Relaxed structures: MnGeO3

Biaxial strain was applied to MnGeO3 in the (0001) plane. Positive strain is tensile. Indices refer to the conventional cell of the ordered crystal (R3c). The atoms and the rest of the lattice relaxed, so that the only stress is the imposed one.

MnGeO3 (R3c), -1.2% biaxial strain in the (0001) plane, spin-polarized, relaxed in PBE (GPAW):
{"group": "R3c", "cell": {"a": 5.135, "c": 13.454}, "sites": [["Ge", "6a", 0, 0, 0.3516], ["Mn", "6a", 0, 0, 0.1295], ["O", "18b", 0.0621, 0.3461, 0.423]]}

MnGeO3 (R3c), -2.4% biaxial strain in the (0001) plane, spin-polarized, relaxed in PBE (GPAW):
{"group": "R3c", "cell": {"a": 5.072, "c": 13.604}, "sites": [["Ge", "6a", 0, 0, 0.351], ["Mn", "6a", 0, 0, 0.131], ["O", "18b", 0.0619, 0.346, 0.4227]]}

MnGeO3 (R3c), -3.6% biaxial strain in the (0001) plane, spin-polarized, relaxed in PBE (GPAW):
{"group": "R3c", "cell": {"a": 5.01, "c": 13.769}, "sites": [["Ge", "6a", 0, 0, 0.3503], ["Mn", "6a", 0, 0, 0.1327], ["O", "18b", 0.0613, 0.3459, 0.4224]]}

MnGeO3 (R3c), -3.6% biaxial strain in the (0001) plane, other dimensions held, spin-polarized, relaxed in PBE (GPAW):
{"group": "R3c", "cell": {"a": 5.01, "c": 13.319}, "sites": [["Ge", "6a", 0, 0, 0.3506], ["Mn", "6a", 0, 0, 0.1279], ["O", "18b", 0.064, 0.3454, 0.4238]]}
